Triclinic HgGa2SSe3 from first principles

HgGa2SSe3 was modelled from ZnGa2SSe3 (P1) by replacing Zn by Hg.

VASP relaxed the cell in HSE06, with PBE PAW potentials (S, Ga_d, Se, Hg), a 450 eV cutoff, Gaussian smearing of 0.02 eV, 25% exact exchange screened at 0.2 1/Å, and energies, forces and stresses corrected to twice the k-points along each axis by r2SCAN's change. A copy was also relaxed with r2SCAN (VASP).

Computing times, on virtual CPUs of a shared Intel Xeon server
Method | k-points | One run
HSE06 (VASP) | 3×3×3 | not given
r2SCAN (VASP) | 5×5×4 | not given
TASK (GPAW) | 5×5×4 | 5.2 min on 2 CPUs
mBJ (VASP) | 5×5×4 | not given
PBE0 (VASP) | 3×3×3 | not given
One run is the wall time to compute the 7-atom cell from scratch, at fixed geometry with those k-points, plus any analysis of its bands, orbitals and charges, which differs between methods. Semilocal runs correct the energies, forces and stresses of HSE06 (VASP) for a coarse k-mesh, and a single run's time leaves them out.

Spin-orbit coupling is left out of the properties listed below, though the crystal holds Hg. The formation energy's elemental references include the S8 molecule. The HSE06 k-mesh is coarse, which can put its gap about 0.05 eV off.

data_HgGa2SSe3
_symmetry_space_group_name_H-M 'P1'
_symmetry_Int_Tables_number 1
_cell_length_a 5.745
_cell_length_b 5.787
_cell_length_c 6.713
_cell_angle_alpha 115.52
_cell_angle_beta 114.31
_cell_angle_gamma 90.79
loop_
_atom_site_label
_atom_site_fract_x
_atom_site_fract_y
_atom_site_fract_z
S1 0.6156 0.5998 0.741
Hg1 0.0068 0.0077 0.0038
Ga1 0.5107 0.5102 0.9993
Ga2 0.7535 0.265 0.5093
Se1 0.1394 0.1343 0.7214
Se2 0.4056 0.8719 0.2796
Se3 0.8814 0.4231 0.2805

At 0 K, the machine-learned potential PET-OMat-S+D3(BJ) finds no imaginary vibration in a supercell of 56 atoms.

Property | HSE06 | r2SCAN
Band gap (eV) | 2.03 | 1.50
Formation energy (eV/atom) | −0.625 | −0.618
Volume per atom (Å³) | 25.50 | 25.35

In HSE06 the gap is direct; the valence edge is mainly Se p; the conduction edge is mainly Hg s, Se s and Ga s. PBE0 typically makes a semiconductor's gap 0.5 eV too wide. The hybrid PBE0 in the program VASP disagrees on the band gap, giving 2.64 eV.